Relaxed structures: SrWF6

In SrWF6, every Sr atom was replaced by Ca, Ba or Pb. Each began in the structure of SrWF6, and the atoms and the lattice relaxed within its symmetry.

SrWF6 (P312), relaxed in LDA (VASP):
{"group": "P312", "cell": {"a": 5.205, "c": 5.379}, "sites": [["F", "6l", 0.0343, 0.3701, 0.2772], ["Sr", "1a", 0, 0, 0], ["W", "1d", "1/3", "2/3", 0.5]]}

SrWF6 (P312), relaxed in r2SCAN+SOC (our DFT code):
{"group": "P312", "cell": {"a": 5.404, "c": 5.372}, "sites": [["F", "6l", 0.046, 0.3737, 0.2785], ["Sr", "1a", 0, 0, 0], ["W", "1d", "1/3", "2/3", 0.5]]}

SrWF6 (P312), relaxed in SCAN+rVV10 (VASP):
{"group": "P312", "cell": {"a": 5.258, "c": 5.443}, "sites": [["F", "6l", 0.0351, 0.3725, 0.2781], ["Sr", "1a", 0, 0, 0], ["W", "1d", "1/3", "2/3", 0.5]]}

CaWF6 (P312), relaxed in PBEsol (our DFT code):
{"group": "P312", "cell": {"a": 5.258, "c": 5.101}, "sites": [["Ca", "1a", 0, 0, 0], ["F", "6l", 0.0431, 0.361, 0.2679], ["W", "1d", "1/3", "2/3", 0.5]]}

CaWF6 (P312), relaxed in r2SCAN+SOC (our DFT code):
{"group": "P312", "cell": {"a": 5.206, "c": 5.153}, "sites": [["Ca", "1a", 0, 0, 0], ["F", "6l", 0.0375, 0.3606, 0.2689], ["W", "1d", "1/3", "2/3", 0.5]]}

CaWF6 (P312), relaxed in SCAN+rVV10 (VASP):
{"group": "P312", "cell": {"a": 5.095, "c": 5.203}, "sites": [["Ca", "1a", 0, 0, 0], ["F", "6l", 0.0278, 0.3603, 0.2684], ["W", "1d", "1/3", "2/3", 0.5]]}

BaWF6 (P312), relaxed in PBEsol (our DFT code):
{"group": "P312", "cell": {"a": 5.716, "c": 5.465}, "sites": [["Ba", "1a", 0, 0, 0], ["F", "6l", 0.0618, 0.3871, 0.285], ["W", "1d", "1/3", "2/3", 0.5]]}

BaWF6 (P312), relaxed in r2SCAN+SOC (our DFT code):
{"group": "P312", "cell": {"a": 5.658, "c": 5.57}, "sites": [["Ba", "1a", 0, 0, 0], ["F", "6l", 0.0565, 0.3878, 0.2874], ["W", "1d", "1/3", "2/3", 0.5]]}

BaWF6 (P312), relaxed in SCAN+rVV10 (VASP):
{"group": "P312", "cell": {"a": 5.472, "c": 5.66}, "sites": [["Ba", "1a", 0, 0, 0], ["F", "6l", 0.0446, 0.3858, 0.2869], ["W", "1d", "1/3", "2/3", 0.5]]}

PbWF6 (P312), relaxed in PBEsol (our DFT code):
{"group": "P312", "cell": {"a": 5.382, "c": 5.49}, "sites": [["F", "6l", 0.044, 0.379, 0.2838], ["Pb", "1a", 0, 0, 0], ["W", "1d", "1/3", "2/3", 0.5]]}

PbWF6 (P312), relaxed in LDA (VASP) (doubtful: it relaxed to a cell whose proportions differ from the given one's by over 8%):
{"group": "P312", "cell": {"a": 5.014, "c": 5.709}, "sites": [["F", "6l", 0.0226, 0.3691, 0.2883], ["Pb", "1a", 0, 0, 0], ["W", "1d", "1/3", "2/3", 0.5]]}

PbWF6 (P312), relaxed in r2SCAN+SOC (our DFT code):
{"group": "P312", "cell": {"a": 5.268, "c": 5.708}, "sites": [["F", "6l", 0.0377, 0.3759, 0.2925], ["Pb", "1a", 0, 0, 0], ["W", "1d", "1/3", "2/3", 0.5]]}

PbWF6 (P312), relaxed in SCAN+rVV10 (VASP):
{"group": "P312", "cell": {"a": 5.097, "c": 5.712}, "sites": [["F", "6l", 0.0245, 0.3715, 0.2881], ["Pb", "1a", 0, 0, 0], ["W", "1d", "1/3", "2/3", 0.5]]}

CaWF6 (P312), held on the lattice of SrWF6, relaxed in r2SCAN (our DFT code):
{"group": "P312", "cell": {"a": 5.394, "c": 5.378}, "sites": [["Ca", "1a", 0, 0, 0], ["F", "6l", 0.0638, 0.3623, 0.2725], ["W", "1d", "1/3", "2/3", 0.5]]}

CaWF6 (P312), held on the lattice of SrWF6, relaxed in PBEsol (our DFT code):
{"group": "P312", "cell": {"a": 5.468, "c": 5.29}, "sites": [["Ca", "1a", 0, 0, 0], ["F", "6l", 0.0704, 0.3638, 0.2703], ["W", "1d", "1/3", "2/3", 0.5]]}

CaWF6 (P312), held on the lattice of SrWF6, relaxed in r2SCAN+SOC (our DFT code):
{"group": "P312", "cell": {"a": 5.404, "c": 5.373}, "sites": [["Ca", "1a", 0, 0, 0], ["F", "6l", 0.0635, 0.3629, 0.2721], ["W", "1d", "1/3", "2/3", 0.5]]}

CaWF6 (P312), held on the lattice of SrWF6, relaxed in SCAN+rVV10 (VASP):
{"group": "P312", "cell": {"a": 5.259, "c": 5.44}, "sites": [["Ca", "1a", 0, 0, 0], ["F", "6l", 0.0507, 0.3613, 0.2725], ["W", "1d", "1/3", "2/3", 0.5]]}
